Pr2Mn2In (Cmce)

The starting structure is that of Ce2Ru2Al (Cmce), with Ce replaced by Pr, Ru replaced by Mn, and Al replaced by In.

Method
VASP relaxed the atoms and the lattice in PBE, with PBE PAW potentials (Mn_pv, In_d, Pr_3), a 520 eV cutoff, Gaussian smearing of 0.1 eV and 5×5×3 k-points along the computed cell's own vectors. The spins are collinear and spin–orbit coupling is left out, so no moment has an orbital part. An atom's moment is the part within a sphere round it, so the atoms' moments needn't add up to the cell's. In a test, such moments on V to Ni lay typically 0.2 to 0.4 μB from measured ordered moments. In a test, a search of spin orders like the one below ended with antiparallel spins for three in four known antiferromagnets, and with parallel ones for seven in eight ferromagnets.

Computing times, on virtual CPUs of a shared server
Method | k-points | Work | Runs | Total CPU time
PBE (VASP) | 5×5×3 | 1 cell of 10 atoms, relaxed | 6 | 2.8 h
A total includes any relaxation, mostly from another method's geometry, and further runs for band edges, spin states, other properties or references, whose cells and meshes can differ.

The atoms moved far, or the cell changed much in shape, as it relaxed. So its bonds may not be those of the starting structure. The 4f electrons of Pr are frozen in the core, as in Pr³⁺, so no computed moment includes theirs. By Hund's rules the free ion has 3.2 μB, from spin and orbit together, and a crystal's field can lower that. The PBE formation energy is against the pure elements, each relaxed by the same method, and has no fitted corrections. In a test on known compounds, such values lay typically 0.05 eV per atom from measured enthalpies, and over 0.18 in one case of ten.

Structure
The crystal is orthorhombic, Cmce (No. 64), with a = 5.856 Å, b = 10.199 Å, c = 8.303 Å. These and the sites are of the conventional cell, and the computed one has 10 atoms.

Element | Site | Position | Spin moment in PBE, without the 4f electrons of Pr (μB)
Mn | 8e | 1/4, 0.3984, 1/4 | 3.39
In | 4a | 0, 0, 0 | −0.06
Pr | 8f | 0, 0.1583, 0.3985 | −0.24

Results
Net spin moment of the 10-atom cell, without the 4f electrons of Pr: PBE gives 12.22 μB
Formation energy: PBE gives 0.076 eV/atom
Volume: PBE gives 24.79 Å³ per atom

In PBE the state given has parallel spins, and no gap or one of under 0.1 eV. Its spins started with sizes of 4 μB on Mn. The crystal was first relaxed from a start with parallel spins, and two other patterns of signs were then tried at that geometry. The first state is the one given. The nearest other had antiparallel spins that cancel, and lay 17 meV per atom of Mn above it. An order that wasn't tried may lie lower. The relaxation kept the symmetry of the atoms and their starting spins. Any distortions of under 0.02 Å were then averaged out.

As the formation energy is positive, the crystal is unstable against its elements in this method.